Relaxed structures: InS

In InS, one S atom in 16 was replaced by Be or Ag. All runs used one cell of 32 atoms, in which the atoms and the lattice relaxed.

Be substituting for S in InS (Pnnm), 1 in 16, relaxed in PBEsol:
32
Lattice="-9.3518 0.086 0 4.6759 -0.043 7.6394 -0.1027 10.598 0" pbc="T T T"
In -8.472 0.446 0
In -4.003 1.379 0
S -4.677 3.781 0
S -0.37 4.371 0
Be -0.129 6.331 0
S -4.613 6.952 0
In -1.029 8.605 0
In -5.092 9.421 0
In -7.401 6.677 1.545
S -7.135 1.696 1.837
In -6.381 4.096 1.896
S -6.819 9.095 1.871
S -2.417 1.708 1.954
In -1.96 4.172 2.013
S -2.579 9.098 2.001
In -3.181 6.648 2.192
S 0.018 6.977 3.388
In -0.673 9.392 3.71
In 0.593 1.32 3.75
S -0.129 3.735 3.764
In -4.083 1.363 3.889
S -4.805 3.778 3.876
In -5.349 9.435 3.929
S -4.658 7.02 4.252
In 1.495 6.605 5.447
In 2.716 4.129 5.627
S 2.097 9.055 5.638
S 2.259 1.665 5.686
In -1.705 4.053 5.743
S -2.459 1.653 5.803
S -2.143 9.052 5.768
In -2.725 6.634 6.094

Be substituting for S in InS (Pnnm), 1 in 16, relaxed in r2SCAN:
32
Lattice="-9.9673 0.1327 0 4.9837 -0.0664 7.6963 -0.1628 10.5659 0" pbc="T T T"
In -9.059 0.539 0
In -4.233 1.376 0
S -5.164 3.702 0
S -0.509 4.384 0
Be -0.113 6.324 0
S -4.834 6.974 0
In -1.055 8.579 0
In -5.487 9.402 0
In -7.957 6.663 1.568
S -7.803 1.774 1.861
In -6.818 4.102 1.893
S -7.17 9.028 1.876
S -2.706 1.792 1.97
S -2.623 9.04 1.996
In -2.06 4.222 2.061
In -3.431 6.648 2.185
S 0.132 7 3.423
In -0.784 9.355 3.734
In 0.608 1.312 3.809
S -0.284 3.682 3.824
In -4.376 1.378 3.888
S -5.268 3.749 3.872
In -5.768 9.421 3.962
S -4.851 7.066 4.273
In 1.553 6.582 5.511
In 2.924 4.156 5.635
S 2.277 1.726 5.727
S 2.361 8.973 5.701
S -2.82 1.707 5.836
In -1.834 4.035 5.803
S -2.186 8.962 5.82
In -2.973 6.596 6.128

Ag substituting for S in InS (Pnnm), 1 in 16, relaxed in PBEsol:
32
Lattice="-7.9633 -0.0143 0 3.9816 0.0071 7.9013 0.012 11.1374 0" pbc="T T T"
In -7.771 1.192 0
In -3.771 1.438 0
S -7.927 3.936 0
S -3.973 3.984 0
Ag -0.06 6.641 0
S -4.006 7.297 0
In -0.169 9.48 0
In -4.198 9.829 0
S -5.947 1.623 1.977
S -1.974 1.653 1.96
In -5.852 4.152 1.961
In -1.811 4.186 1.965
In -5.986 6.999 2.033
In -2.184 7.015 1.993
S -6.002 9.531 1.999
S -2.014 9.537 2.007
In -3.77 1.409 3.93
S 0.017 3.963 3.94
S -4.002 7.232 3.905
In -4.165 9.793 3.949
In 0.212 1.417 3.971
S -3.965 3.956 3.961
S -0.021 7.239 3.996
In -0.184 9.8 3.952
S -1.965 1.63 5.924
S 2.008 1.66 5.941
In -1.87 4.159 5.94
In 2.171 4.193 5.936
In -2.004 7.006 5.868
In 1.798 7.022 5.908
S -2.021 9.539 5.902
S 1.968 9.544 5.895
